Mg3Si2GeN6 (P31m)

Mg3Si2GeN6 was modelled from MgGeN2 (P3m1; itself made from AlN by substitution) by replacing 66.7% of the Ge by Si in an ordered pattern.

We optimised the atoms and lattice with plane-wave PBEsol in VASP, keeping the symmetry. For comparison we relaxed it with the machine-learned potential PET-OMAD-S.

Computing times, on virtual CPUs of a shared server
Method | k-points | One run
PBEsol (VASP) | 5×5×5 | 81 s on 1 CPU
PET-OMAD-S | n/a | under 1 s on 1 CPU
One run is the wall time to compute the 12-atom cell from scratch, at fixed geometry with those k-points, plus any analysis of its bands, orbitals and charges, which differs between methods.

data_Mg3Si2GeN6
_symmetry_space_group_name_H-M 'P31m'
_symmetry_Int_Tables_number 157
_cell_length_a 5.415
_cell_length_b 5.415
_cell_length_c 5.3
_cell_angle_alpha 90
_cell_angle_beta 90
_cell_angle_gamma 120
loop_
_atom_site_label
_atom_site_fract_x
_atom_site_fract_y
_atom_site_fract_z
N1 0 0 0.8634
N2 0.3333 0.6667 0.8359
N3 0 0.648 0.3968
Mg1 0 0.6591 0.9902
Ge1 0 0 0.5328
Si1 0.3333 0.6667 0.5256

Mg has 4 N at 1.96 to 2.16 Å; Si has 4 N at 1.65 to 1.88 Å; Ge has 4 N at 1.75 to 2.04 Å.

At 0 K, PBEsol finds no imaginary vibration at the zone centre. Its PBEsol energy of mixing from MgGeN2 and MgSiN2 in the P3m1 structure is −7 meV/atom.

Property | PBEsol | PET-OMAD-S
Band gap (eV) | 0.91 | n/a
Formation energy (eV/atom) | −0.814 | −0.809
Volume per atom (Å³) | 11.22 | 11.24
Bulk modulus (GPa) | 152 | 149
Harmonic-mean electron mass (m_e) | 0.247 | n/a
Shear modulus (GPa) | 79 | 84

In PBEsol the gap is direct in this ordered cell; the valence edge is mainly N p. Local-orbital PBE in the program SIESTA disagrees on the band gap, giving 0.64 eV.